Relaxed structures: Cd3Zn3STe5

Biaxial strain was applied to Cd3Zn3STe5 in the (001) plane. Positive strain is tensile. Indices refer to the conventional cell of the ordered crystal (Cm). The atoms and the rest of the lattice relaxed, so that the only stress is the imposed one.

Cd3Zn3STe5 (Cm), -0.5% biaxial strain in the (001) plane, relaxed in PBEsol (VASP):
{"group": "Cm", "cell": {"a": 22.524, "b": 4.3, "c": 7.198, "beta": 90.46}, "sites": [["Cd", "2a", 0.1087, 0, 0.4597], ["Cd", "2a", 0.2111, 0, 0.0012], ["Cd", "2a", 0.3911, 0.5, 0.0028], ["S", "2a", 0.1039, 0, 0.1061], ["Te", "2a", 0.0544, 0.5, 0.6404], ["Te", "2a", 0.2235, 0, 0.6147], ["Te", "2a", 0.2756, 0.5, 0.1407], ["Te", "2a", 0.3892, 0.5, 0.6162], ["Te", "2a", 0.4551, 0, 0.1458], ["Zn", "2a", 0.0626, 0.5, 0.0094], ["Zn", "2a", 0.2787, 0.5, 0.5036], ["Zn", "2a", 0.4459, 0, 0.5093]]}

Cd3Zn3STe5 (Cm), -1% biaxial strain in the (001) plane, relaxed in PBEsol (VASP):
{"group": "Cm", "cell": {"a": 22.411, "b": 4.279, "c": 7.223, "beta": 90.46}, "sites": [["Cd", "2a", 0.1089, 0, 0.998], ["Cd", "2a", 0.2887, 0.5, 0.0004], ["Cd", "2a", 0.3915, 0.5, 0.5417], ["S", "2a", 0.396, 0.5, 0.8936], ["Te", "2a", 0.0449, 0.5, 0.853], ["Te", "2a", 0.1108, 0, 0.3829], ["Te", "2a", 0.2243, 0, 0.8583], ["Te", "2a", 0.2767, 0.5, 0.385], ["Te", "2a", 0.4455, 0, 0.3585], ["Zn", "2a", 0.0539, 0.5, 0.4908], ["Zn", "2a", 0.2213, 0, 0.497], ["Zn", "2a", 0.4374, 0, 0.9908]]}

Cd3Zn3STe5 (Cm), -1.5% biaxial strain in the (001) plane, relaxed in PBEsol (VASP):
{"group": "Cm", "cell": {"a": 22.298, "b": 4.257, "c": 7.249, "beta": 90.47}, "sites": [["Cd", "2a", 0.1083, 0, 0.457], ["Cd", "2a", 0.2114, 0, 0.998], ["Cd", "2a", 0.3911, 0.5, 0.0011], ["S", "2a", 0.104, 0, 0.1067], ["Te", "2a", 0.0547, 0.5, 0.6426], ["Te", "2a", 0.2231, 0, 0.6152], ["Te", "2a", 0.2757, 0.5, 0.1426], ["Te", "2a", 0.3892, 0.5, 0.6181], ["Te", "2a", 0.4551, 0, 0.1483], ["Zn", "2a", 0.0626, 0.5, 0.0091], ["Zn", "2a", 0.2787, 0.5, 0.5023], ["Zn", "2a", 0.4462, 0, 0.509]]}

Cd3Zn3STe5 (Cm), -1.5% biaxial strain in the (001) plane, other dimensions held, relaxed in PBEsol (VASP):
{"group": "Cm", "cell": {"a": 22.298, "b": 4.257, "c": 7.173, "beta": 90.46}, "sites": [["Cd", "2a", 0.1085, 0, 0.4577], ["Cd", "2a", 0.2111, 0, 0.9998], ["Cd", "2a", 0.391, 0.5, 0.0023], ["S", "2a", 0.1037, 0, 0.1057], ["Te", "2a", 0.0546, 0.5, 0.6416], ["Te", "2a", 0.2232, 0, 0.615], ["Te", "2a", 0.2756, 0.5, 0.1419], ["Te", "2a", 0.3893, 0.5, 0.6171], ["Te", "2a", 0.4552, 0, 0.147], ["Zn", "2a", 0.0628, 0.5, 0.009], ["Zn", "2a", 0.2788, 0.5, 0.5038], ["Zn", "2a", 0.4461, 0, 0.5093]]}
